Relaxed structures: Cd4SnSe5

A uniaxial stress strained Cd4SnSe5 along [110]. Positive strain is tensile. Indices refer to the conventional cell of the ordered crystal (I4/mmm). On the cubic axes of the simpler crystal in which Cd and Sn aren't told apart, [110] is of the type <100>. The atoms and the rest of the lattice relaxed, so that the only stress is the imposed one.

Cd4SnSe5 (I4/mmm), relaxed in BEEF-vdW (VASP):
{"group": "I4/mmm", "cell": {"a": 4.149, "c": 29.223}, "sites": [["Cd", "4e", 0, 0, 0.2011], ["Cd", "4e", 0, 0, 0.3974], ["Se", "2b", 0, 0, 0.5], ["Se", "4e", 0, 0, 0.1021], ["Se", "4e", 0, 0, 0.2994], ["Sn", "2a", 0, 0, 0]]}

Cd4SnSe5 (I4/mmm), -0.75% uniaxial strain along [110], relaxed in r2SCAN (VASP):
{"group": "Fmmm", "cell": {"a": 5.719, "b": 5.776, "c": 28.732}, "sites": [["Cd", "8i", 0, 0, 0.2011], ["Cd", "8i", 0, 0, 0.3974], ["Se", "4b", 0, 0, 0.5], ["Se", "8i", 0, 0, 0.1022], ["Se", "8i", 0, 0, 0.2994], ["Sn", "4a", 0, 0, 0]]}

Cd4SnSe5 (I4/mmm), -0.75% uniaxial strain along [110], relaxed in PBEsol (VASP):
{"group": "Fmmm", "cell": {"a": 5.661, "b": 5.717, "c": 28.421}, "sites": [["Cd", "8i", 0, 0, 0.2012], ["Cd", "8i", 0, 0, 0.3977], ["Se", "4b", 0, 0, 0.5], ["Se", "8i", 0, 0, 0.1018], ["Se", "8i", 0, 0, 0.2996], ["Sn", "4a", 0, 0, 0]]}

Cd4SnSe5 (I4/mmm), -0.75% uniaxial strain along [110], relaxed in BEEF-vdW (VASP):
{"group": "Fmmm", "cell": {"a": 5.824, "b": 5.881, "c": 29.274}, "sites": [["Cd", "8i", 0, 0, 0.2011], ["Cd", "8i", 0, 0, 0.3974], ["Se", "4b", 0, 0, 0.5], ["Se", "8i", 0, 0, 0.1021], ["Se", "8i", 0, 0, 0.2994], ["Sn", "4a", 0, 0, 0]]}

Cd4SnSe5 (I4/mmm), +0.75% uniaxial strain along [110], relaxed in r2SCAN (VASP):
{"group": "Fmmm", "cell": {"a": 5.749, "b": 5.805, "c": 28.633}, "sites": [["Cd", "8i", 0, 0, 0.2011], ["Cd", "8i", 0, 0, 0.3975], ["Se", "4b", 0, 0, 0.5], ["Se", "8i", 0, 0, 0.1024], ["Se", "8i", 0, 0, 0.2994], ["Sn", "4a", 0, 0, 0]]}

Cd4SnSe5 (I4/mmm), +0.75% uniaxial strain along [110], relaxed in PBEsol (VASP):
{"group": "Fmmm", "cell": {"a": 5.691, "b": 5.746, "c": 28.333}, "sites": [["Cd", "8i", 0, 0, 0.2012], ["Cd", "8i", 0, 0, 0.3977], ["Se", "4b", 0, 0, 0.5], ["Se", "8i", 0, 0, 0.102], ["Se", "8i", 0, 0, 0.2996], ["Sn", "4a", 0, 0, 0]]}

Cd4SnSe5 (I4/mmm), +0.75% uniaxial strain along [110], relaxed in BEEF-vdW (VASP):
{"group": "Fmmm", "cell": {"a": 5.854, "b": 5.912, "c": 29.175}, "sites": [["Cd", "8i", 0, 0, 0.2011], ["Cd", "8i", 0, 0, 0.3974], ["Se", "4b", 0, 0, 0.5], ["Se", "8i", 0, 0, 0.1022], ["Se", "8i", 0, 0, 0.2994], ["Sn", "4a", 0, 0, 0]]}

Cd4SnSe5 (I4/mmm), +1.5% uniaxial strain along [110], relaxed in r2SCAN (VASP):
{"group": "Fmmm", "cell": {"a": 5.737, "b": 5.849, "c": 28.587}, "sites": [["Cd", "8i", 0, 0, 0.2012], ["Cd", "8i", 0, 0, 0.3975], ["Se", "4b", 0, 0, 0.5], ["Se", "8i", 0, 0, 0.1025], ["Se", "8i", 0, 0, 0.2994], ["Sn", "4a", 0, 0, 0]]}

Cd4SnSe5 (I4/mmm), +1.5% uniaxial strain along [110], relaxed in PBEsol (VASP):
{"group": "Fmmm", "cell": {"a": 5.679, "b": 5.789, "c": 28.294}, "sites": [["Cd", "8i", 0, 0, 0.2012], ["Cd", "8i", 0, 0, 0.3977], ["Se", "4b", 0, 0, 0.5], ["Se", "8i", 0, 0, 0.102], ["Se", "8i", 0, 0, 0.2996], ["Sn", "4a", 0, 0, 0]]}

Cd4SnSe5 (I4/mmm), +1.5% uniaxial strain along [110], relaxed in BEEF-vdW (VASP):
{"group": "Fmmm", "cell": {"a": 5.842, "b": 5.956, "c": 29.129}, "sites": [["Cd", "8i", 0, 0, 0.2011], ["Cd", "8i", 0, 0, 0.3974], ["Se", "4b", 0, 0, 0.5], ["Se", "8i", 0, 0, 0.1023], ["Se", "8i", 0, 0, 0.2994], ["Sn", "4a", 0, 0, 0]]}

Cd4SnSe5 (I4/mmm), +1.5% uniaxial strain along [110], other dimensions held, relaxed in r2SCAN (VASP):
{"group": "Fmmm", "cell": {"a": 5.762, "b": 5.849, "c": 28.678}, "sites": [["Cd", "8i", 0, 0, 0.2011], ["Cd", "8i", 0, 0, 0.3974], ["Se", "4b", 0, 0, 0.5], ["Se", "8i", 0, 0, 0.1025], ["Se", "8i", 0, 0, 0.2994], ["Sn", "4a", 0, 0, 0]]}

Cd4SnSe5 (I4/mmm), +1.5% uniaxial strain along [110], other dimensions held, relaxed in PBEsol (VASP):
{"group": "Fmmm", "cell": {"a": 5.704, "b": 5.789, "c": 28.375}, "sites": [["Cd", "8i", 0, 0, 0.2012], ["Cd", "8i", 0, 0, 0.3977], ["Se", "4b", 0, 0, 0.5], ["Se", "8i", 0, 0, 0.1021], ["Se", "8i", 0, 0, 0.2996], ["Sn", "4a", 0, 0, 0]]}

Cd4SnSe5 (I4/mmm), +1.5% uniaxial strain along [110], other dimensions held, relaxed in BEEF-vdW (VASP):
{"group": "Fmmm", "cell": {"a": 5.868, "b": 5.956, "c": 29.222}, "sites": [["Cd", "8i", 0, 0, 0.2011], ["Cd", "8i", 0, 0, 0.3974], ["Se", "4b", 0, 0, 0.5], ["Se", "8i", 0, 0, 0.1023], ["Se", "8i", 0, 0, 0.2994], ["Sn", "4a", 0, 0, 0]]}
